Relaxed structures: Sc4InAl2N7

A uniaxial stress strained Sc4InAl2N7 along [1-100]. Positive strain is tensile. The atoms and the rest of the lattice relaxed, so that the only stress is the imposed one.

Sc4InAl2N7 (R3m), -0.75% uniaxial strain along [1-100], relaxed in PBE (VASP):
{"group": "Cm", "cell": {"a": 5.405, "b": 3.152, "c": 17.907, "beta": 95.98}, "sites": [["Al", "2a", 0.0682, 0.5, 0.7084], ["Al", "2a", 0.1458, 0, 0.4334], ["In", "2a", 0.4981, 0.5, 0.9971], ["N", "2a", 0.0757, 0, 0.2221], ["N", "2a", 0.1376, 0.5, 0.9176], ["N", "2a", 0.2156, 0, 0.6448], ["N", "2a", 0.2932, 0.5, 0.3699], ["N", "2a", 0.3586, 0, 0.0765], ["N", "2a", 0.4208, 0.5, 0.772], ["N", "2a", 0.4984, 0, 0.497], ["Sc", "2a", 0.2172, 0.5, 0.148], ["Sc", "2a", 0.2791, 0, 0.846], ["Sc", "2a", 0.357, 0.5, 0.5709], ["Sc", "2a", 0.4346, 0, 0.2962]]}

Sc4InAl2N7 (R3m), +0.75% uniaxial strain along [1-100], relaxed in PBE (VASP):
{"group": "Cm", "cell": {"a": 5.487, "b": 3.136, "c": 17.859, "beta": 95.64}, "sites": [["Al", "2a", 0.3569, 0.5, 0.5666], ["Al", "2a", 0.4291, 0, 0.2915], ["In", "2a", 0, 0, 0.0028], ["N", "2a", 0.0003, 0.5, 0.5029], ["N", "2a", 0.0726, 0, 0.2279], ["N", "2a", 0.141, 0.5, 0.9235], ["N", "2a", 0.2135, 0, 0.6302], ["N", "2a", 0.2858, 0.5, 0.3553], ["N", "2a", 0.3591, 0, 0.0823], ["N", "2a", 0.4277, 0.5, 0.7779], ["Sc", "2a", 0.0706, 0.5, 0.7039], ["Sc", "2a", 0.143, 0, 0.4291], ["Sc", "2a", 0.215, 0.5, 0.1539], ["Sc", "2a", 0.2853, 0, 0.8521]]}

Sc4InAl2N7 (R3m), +1.5% uniaxial strain along [1-100], relaxed in PBE (VASP):
{"group": "Cm", "cell": {"a": 5.528, "b": 3.129, "c": 17.836, "beta": 95.43}, "sites": [["Al", "2a", 0.3584, 0.5, 0.5667], ["Al", "2a", 0.4277, 0, 0.2915], ["In", "2a", 0.4991, 0.5, 0.0028], ["N", "2a", 0.0691, 0, 0.2278], ["N", "2a", 0.1407, 0.5, 0.9236], ["N", "2a", 0.217, 0, 0.6303], ["N", "2a", 0.2867, 0.5, 0.3553], ["N", "2a", 0.3575, 0, 0.0823], ["N", "2a", 0.4295, 0.5, 0.778], ["N", "2a", 0.4995, 0, 0.5029], ["Sc", "2a", 0.0733, 0.5, 0.704], ["Sc", "2a", 0.1431, 0, 0.4291], ["Sc", "2a", 0.2119, 0.5, 0.1538], ["Sc", "2a", 0.2866, 0, 0.8521]]}

Sc4InAl2N7 (R3m), +1.5% uniaxial strain along [1-100], other dimensions held, relaxed in PBE (VASP):
{"group": "Cm", "cell": {"a": 5.528, "b": 3.144, "c": 17.885, "beta": 95.91}, "sites": [["Al", "2a", 0.3575, 0.5, 0.5667], ["Al", "2a", 0.4281, 0, 0.2915], ["In", "2a", 0.4998, 0.5, 0.0028], ["N", "2a", 0.0001, 0.5, 0.5029], ["N", "2a", 0.0708, 0, 0.2277], ["N", "2a", 0.1421, 0.5, 0.9235], ["N", "2a", 0.2149, 0, 0.6304], ["N", "2a", 0.2856, 0.5, 0.3553], ["N", "2a", 0.3575, 0, 0.0823], ["N", "2a", 0.4291, 0.5, 0.778], ["Sc", "2a", 0.072, 0.5, 0.704], ["Sc", "2a", 0.1428, 0, 0.4291], ["Sc", "2a", 0.2131, 0.5, 0.1538], ["Sc", "2a", 0.2868, 0, 0.8521]]}
